Relaxed structures: Si2CGe

In Si2CGe, one Ge atom in 7 was replaced by P, As or Sb. All runs used one cell of 28 atoms, in which the atoms and the lattice relaxed.

P substituting for Ge in Si2CGe (R3m), 1 in 7, relaxed in PBE (VASP):
{"group": "R3", "cell": {"a": 9.105, "c": 17.764}, "sites": [["C", "3a", 0, 0, 0.5189], ["C", "9b", 0.0476, 0.2367, 0.1835], ["C", "9b", 0.1446, 0.7138, 0.5199], ["Ge", "9b", 0.0482, 0.2394, 0.6884], ["Ge", "9b", 0.1467, 0.719, 0.0221], ["P", "3a", 0, 0, 0.0184], ["Si", "3a", 0, 0, 0.1535], ["Si", "3a", 0, 0, 0.6263], ["Si", "9b", 0.0474, 0.2377, 0.8221], ["Si", "9b", 0.0525, 0.2391, 0.2915], ["Si", "9b", 0.1427, 0.7134, 0.1558], ["Si", "9b", 0.145, 0.7123, 0.6277]]}

As substituting for Ge in Si2CGe (R3m), 1 in 7, relaxed in PBE (VASP):
{"group": "R3", "cell": {"a": 9.13, "c": 17.867}, "sites": [["As", "3a", 0, 0, 0.9801], ["C", "3a", 0, 0, 0.4815], ["C", "9b", 0.0475, 0.8105, 0.1476], ["C", "9b", 0.1431, 0.4292, 0.4822], ["Ge", "9b", 0.0499, 0.8121, 0.6446], ["Ge", "9b", 0.1418, 0.4292, 0.9783], ["Si", "3a", 0, 0, 0.3744], ["Si", "3a", 0, 0, 0.8415], ["Si", "9b", 0.0474, 0.8099, 0.5112], ["Si", "9b", 0.0483, 0.8058, 0.0407], ["Si", "9b", 0.1433, 0.4291, 0.8448], ["Si", "9b", 0.1452, 0.4288, 0.3748]]}

Sb substituting for Ge in Si2CGe (R3m), 1 in 7, relaxed in PBE (VASP):
{"group": "R3", "cell": {"a": 9.017, "c": 18.366}, "sites": [["C", "3a", 0, 0, 0.5172], ["C", "9b", 0.0489, 0.2498, 0.1847], ["C", "9b", 0.1411, 0.7116, 0.5169], ["Ge", "9b", 0.0384, 0.2364, 0.6875], ["Ge", "9b", 0.1395, 0.7123, 0.0242], ["Sb", "3a", 0, 0, 0.0315], ["Si", "3a", 0, 0, 0.1841], ["Si", "3a", 0, 0, 0.622], ["Si", "9b", 0.0428, 0.2256, 0.2887], ["Si", "9b", 0.044, 0.2361, 0.82], ["Si", "9b", 0.1361, 0.7185, 0.621], ["Si", "9b", 0.145, 0.7157, 0.1555]]}
